Computed properties of Hf2ZrTaO8 (Pmm2)

This crystal was derived from Hf2ZrTiO8 (Pmm2; itself made from HfO2 by substitution) by replacing Ti by Nb, then replacing Nb by Ta.

Method
The geometry is from PBEsol (GPAW, 800 eV cutoff) under symmetry constraints. Values from the machine-learned potential MACE-MPA-0 follow a separate relaxation.

Computing times, on virtual CPUs of a shared server
Method | k-points | One run
PBEsol (GPAW) | 9×9×3 | 2.5 min on 6 CPUs
r2SCAN (VASP) | 9×9×3 | not given
MACE-MPA-0 | n/a | under 1 s on 1 CPU
One run is the wall time to compute the 12-atom cell from scratch, at fixed geometry with those k-points, plus any analysis of its bands, orbitals and charges, which differs between methods.

Structure
The crystal is orthorhombic (Pmm2). Its primitive cell in extended XYZ format, in Å:
12
Lattice="3.5642 0 0 0 3.5668 0 0 0 10.1751" pbc="T T T"
O 0 1.783 3.584
O 1.782 0 4.028
O 1.782 0 1.444
O 0 1.783 1.004
O 0 1.783 8.728
O 1.782 0 9.163
O 1.782 0 6.595
O 0 1.783 6.153
Ta 0 0 0.004
Zr 1.782 1.783 2.522
Hf 1.782 1.783 7.652
Hf 0 0 5.087

Stability
At 0 K, MACE-MPA-0 finds it unstable, with imaginary vibration at the zone centre (down to 111i cm⁻¹).

Properties
Property | Method and value
Formation energy (eV/atom) | PBEsol gives −3.233, MACE-MPA-0 gives −3.391
Volume per atom (Å³) | PBEsol gives 10.78, MACE-MPA-0 gives 11.24

It has no band gap in PBEsol, and the states at the Fermi level are mainly Ta d.